Crystal record: Na5F3I2 (Immm)

This crystal was modelled from Li5F3Br2 (Immm; itself made from LiF by substitution) by replacing Br by I, then replacing Li by Na.

The geometry is from PBE+D3(BJ) (Quantum ESPRESSO, 50 Ry cutoff) under symmetry constraints. Values from the machine-learned potential PET-MAD-S 1.6+D3(BJ) follow a separate relaxation.

Computing times, on virtual CPUs of a shared server
Method | k-points | One run
PBE+D3(BJ) (Quantum ESPRESSO) | 6×6×6 | 2.3 min on 8 CPUs
PET-MAD-S 1.6+D3(BJ) | n/a | under 1 s on 1 CPU
One run is the wall time to compute the 10-atom cell from scratch, at fixed geometry with those k-points, plus any analysis of its bands, orbitals and charges, which differs between methods.

An atom moved by 1.0 Å as the cell relaxed, so its bonds may not be those that it was built with. The cell's proportions changed by 57% as it relaxed. A machine-learned potential finds that this structure, once disturbed, distorts and gains at least 150 meV per atom. Spin-orbit coupling is left out of the properties listed below, though the crystal holds I. The formation energy's elemental references include the I2 molecule.

{"space_group": "Immm (No. 71)", "abc_angstrom": [3.779, 5.918, 18.805], "angles": [90, 90, 90], "sites": [["Na", "4i", 0, 0, 0.2485], ["Na", "4i", 0, 0, 0.0859], ["Na", "2c", 0, 0, 0.5], ["F", "4j", 0.5, 0, 0.1858], ["F", "2b", 0.5, 0, 0], ["I", "4j", 0, 0.5, 0.1219]]}

Property | Method and value
Band gap (eV) | PBE+D3(BJ) gives 2.75
Formation energy (eV/atom) | PBE+D3(BJ) gives −2.074, PET-MAD-S 1.6+D3(BJ) gives −2.247
Volume per atom (Å³) | PBE+D3(BJ) gives 21.03, PET-MAD-S 1.6+D3(BJ) gives 20.56
Harmonic-mean electron mass (m_e) | PBE+D3(BJ) gives 0.389

In PBE+D3(BJ) the gap is direct; the valence edge is mainly I p; the conduction edge is mainly Na s.

At 0 K, PET-MAD-S 1.6+D3(BJ) finds it unstable, with imaginary vibration at the zone centre (down to 145i cm⁻¹).